Computed properties of Ti3RhCo5Ir3 (P2/m)

This crystal was built from Ti3RhCo8 (P2/m; itself made from TiCo3 by substitution) by replacing 37.5% of the Co by Ir in an ordered pattern.

Method
Our DFT code relaxed the cell in r2SCAN, with our DFT code's soft PAW datasets, plane waves to 500 eV, Gaussian smearing of 0.1 eV. A copy was also relaxed with the hybrid HSE06 (our DFT code) and PBEsol (our DFT code).

Computing times, on virtual CPUs of a shared AMD EPYC server
Method | k-points | One run
r2SCAN (our DFT code) | 6×8×4 | 2.1 min on 1 CPU
PBEsol (our DFT code) | 6×8×4 | 92 s on 1 CPU
mBEEF (VASP) | 6×8×4 | not given
HSE06 (our DFT code) | 6×8×4 | 62 s on 8 CPUs
HSE12s (our DFT code) | 6×8×4 | 98 s on 8 CPUs
One run is the wall time to compute the 12-atom cell from scratch, at fixed geometry with those k-points, plus any analysis of its bands, orbitals and charges, which differs between methods.

The properties listed below are for a state with no moment on Co. HSE06 tends to make a metal's bands too wide and its moments too large, so a GGA is often nearer to measurement. The density of states is a broadened average over interpolated bands, and can be 20% or more from the value at the Fermi level itself.

Structure
The crystal is monoclinic (P2/m). Its primitive cell in POSCAR format:
Ti3RhCo5Ir3
1.0
5.2574 0 -0.0023
0 3.6436 0
-2.6321 0 7.8744
Ti Co Ir Rh
3 5 3 1
Direct
0 0 0
0.3414 0 0.6722
0.6586 0 0.3278
0.8294 0 0.6722
0.6656 0.5 0.8332
0.1706 0 0.3278
0.5 0 0
0.3344 0.5 0.1668
0.1689 0.5 0.8396
0.5 0.5 0.5
0.8311 0.5 0.1604
0 0.5 0.5

Properties
Formation energy (eV/atom): r2SCAN gives −0.399, HSE06 gives −0.255, PBEsol gives −0.484
Volume per atom (Å³): r2SCAN gives 12.57, HSE06 gives 12.43, PBEsol gives 12.39
Bulk modulus (GPa): r2SCAN gives 264, PBEsol gives 270
Density of states within 0.4 eV of E_F (states/eV per atom): r2SCAN gives 0.97, HSE06 gives 0.53, PBEsol gives 1.10
Shear modulus (GPa): r2SCAN gives 140, PBEsol gives 140

It has no band gap in r2SCAN. It has none in HSE06 or HSE12s either.

Stability
At 0 K, PBEsol finds no imaginary vibration at the zone centre. Its r2SCAN energy of mixing from Ti3RhCo8 and Ti3RhIr8 in the P2/m structure is +47 meV/atom.